Relaxed structures: Zn3STe2

In Zn3STe2, every Zn atom was replaced by Mg, Mn or Cd. Each began in the structure of Zn3STe2, and the atoms and the lattice relaxed within its symmetry.

Zn3STe2 (Imm2), relaxed in r2SCAN (VASP):
{"group": "Imm2", "cell": {"a": 4.162, "b": 12.48, "c": 5.845}, "sites": [["S", "2b", 0, 0.5, 0.7532], ["Te", "4d", 0, 0.1646, 0.7475], ["Zn", "2a", 0, 0, 0.4645], ["Zn", "4d", 0, 0.3483, 0.5186]]}

Mn3STe2 (Imm2), spin-polarized, not the ground state, relaxed in PBEsol (VASP):
{"group": "Imm2", "cell": {"a": 4.188, "b": 12.739, "c": 5.977}, "sites": [["Mn", "2a", 0, 0, 0.4548], ["Mn", "4d", 0, 0.3477, 0.5252], ["S", "2b", 0, 0.5, 0.7546], ["Te", "4d", 0, 0.1632, 0.7451]]}

Cd3STe2 (Imm2), relaxed in r2SCAN (VASP):
{"group": "Imm2", "cell": {"a": 4.484, "b": 13.472, "c": 6.303}, "sites": [["Cd", "2a", 0, 0, 0.4669], ["Cd", "4d", 0, 0.3465, 0.5172], ["S", "2b", 0, 0.5, 0.755], ["Te", "4d", 0, 0.1646, 0.7468]]}

Mn3STe2 (Imm2), held on the lattice of Zn3STe2, spin-polarized, relaxed in r2SCAN (VASP):
{"group": "Imm2", "cell": {"a": 4.164, "b": 12.48, "c": 5.844}, "sites": [["Mn", "2a", 0, 0, 0.4547], ["Mn", "4d", 0, 0.3483, 0.5224], ["S", "2b", 0, 0.5, 0.7603], ["Te", "4d", 0, 0.1634, 0.7451]]}

Mn3STe2 (Imm2), held on the lattice of Zn3STe2, spin-polarized, relaxed in PBEsol (VASP):
{"group": "Imm2", "cell": {"a": 4.134, "b": 12.394, "c": 5.804}, "sites": [["Mn", "2a", 0, 0, 0.4478], ["Mn", "4d", 0, 0.3474, 0.526], ["S", "2b", 0, 0.5, 0.7573], ["Te", "4d", 0, 0.1619, 0.7465]]}
